Relaxed structures: GaAl

In GaAl, one Al atom in 16 (next to 8 Al and 4 Ga) was replaced by Zn, Ge or Cd. All runs used one cell of 32 atoms, in which the atoms and the lattice relaxed.

GaAl (Pm), relaxed in PBEsol:
{"group": "Pm", "cell": {"a": 4.888, "b": 3.015, "c": 9.432, "beta": 104.62}, "sites": [["Al", "1a", 0.506, 0, 0.7513], ["Al", "1b", 0.0062, 0.5, 0.7507], ["Al", "1b", 0.4868, 0.5, 0.9991], ["Al", "1b", 0.9909, 0.5, 0.2497], ["Ga", "1a", 0.0184, 0, 0.5013], ["Ga", "1a", 0.488, 0, 0.2473], ["Ga", "1a", 0.9842, 0, 0.9977], ["Ga", "1b", 0.5195, 0.5, 0.5029]]}

Zn substituting for Al (next to 8 Al and 4 Ga) in GaAl (Pm), 1 in 16, relaxed in PBEsol:
32
Lattice="-4.8805 6.0214 0.2304 -4.8805 -6.0214 0.2304 2.819 0 9.0009" pbc="T T T"
Al -7.245 -1.506 0.342
Al -7.245 1.506 0.342
Ga -1.693 0 2.34
Al -4.146 -4.512 2.471
Al -4.142 -1.512 2.468
Al -4.142 1.512 2.468
Al -4.146 4.512 2.471
Ga -6.573 -3.023 2.581
Ga -6.576 0 2.577
Ga -6.573 3.023 2.581
Ga 1.317 0 4.496
Ga -3.558 -3.008 4.744
Ga -1.103 -1.482 4.684
Ga -3.56 0 4.723
Ga -1.103 1.482 4.684
Ga -3.558 3.008 4.744
Ga -5.999 -1.501 4.878
Ga -5.999 1.501 4.878
Al -0.346 -3.036 6.877
Zn -0.341 0 6.925
Al -0.346 3.036 6.877
Al -2.815 -4.534 6.974
Al -2.769 -1.489 6.981
Al -2.769 1.489 6.981
Al -2.815 4.534 6.974
Al -5.225 0 7.112
Al 0.438 -1.5 9.092
Al 0.438 1.5 9.092
Ga -1.994 -3.02 9.191
Ga -1.987 0 9.213
Ga -1.994 3.02 9.191
Ga -6.863 0 9.438

Ge substituting for Al (next to 8 Al and 4 Ga) in GaAl (Pm), 1 in 16, relaxed in PBEsol:
32
Lattice="-4.8664 6.0798 0.2217 -4.8664 -6.0798 0.2217 2.8259 0 8.996" pbc="T T T"
Al -2.389 -1.566 0.11
Al -2.389 1.566 0.11
Ga -4.879 0 0.3
Ga -1.682 0 2.291
Al -4.155 -4.547 2.45
Al -4.155 4.547 2.45
Al -4.118 -1.53 2.486
Al -4.118 1.53 2.486
Ga -6.558 -3.019 2.569
Ga -6.601 0 2.59
Ga -6.558 3.019 2.569
Ga 1.36 0 4.481
Ga -1.064 -1.533 4.62
Ga -1.064 1.533 4.62
Ga -3.501 -3.061 4.74
Ga -3.443 0 4.71
Ga -3.501 3.061 4.74
Ga -5.907 -1.503 4.834
Ga -5.907 1.503 4.834
Al -2.783 -4.567 6.957
Al -2.756 -1.515 6.977
Ge -0.365 0 6.985
Al -2.756 1.515 6.977
Al -2.783 4.567 6.957
Al -5.207 -3.003 7.075
Al -5.185 0 7.074
Al -5.207 3.003 7.075
Ga -1.994 -3.029 9.183
Ga -1.994 3.029 9.183
Al -4.449 -1.516 9.325
Al -4.449 1.516 9.325
Ga -6.859 0 9.389

Cd substituting for Al (next to 8 Al and 4 Ga) in GaAl (Pm), 1 in 16, relaxed in PBEsol:
32
Lattice="-4.9002 6.061 0.2379 -4.9002 -6.061 0.2379 2.8192 0 9.0409" pbc="T T T"
Al -2.35 -1.565 0.156
Al -2.35 1.565 0.156
Ga -4.864 0 0.265
Ga -1.702 0 2.358
Al -4.19 -4.543 2.479
Al -4.132 -1.512 2.506
Al -4.132 1.512 2.506
Al -4.19 4.543 2.479
Ga -6.603 -2.957 2.592
Ga -6.609 0 2.597
Ga -6.603 2.957 2.592
Ga 1.361 0 4.483
Ga -1.151 -1.568 4.616
Ga -1.151 1.568 4.616
Ga -3.579 -3.055 4.764
Ga -3.557 0 4.774
Ga -3.579 3.055 4.764
Ga -6.003 -1.492 4.911
Ga -6.003 1.492 4.911
Al -0.36 -3.052 6.912
Cd -0.354 0 6.919
Al -0.36 3.052 6.912
Al -2.777 -4.519 7.02
Al -2.848 -1.535 7.025
Al -2.848 1.535 7.025
Al -2.777 4.519 7.02
Al -5.264 0 7.155
Ga -2.007 -3.006 9.261
Ga -2.007 3.006 9.261
Al -4.486 -1.495 9.387
Al -4.486 1.495 9.387
Ga -6.92 0 9.496
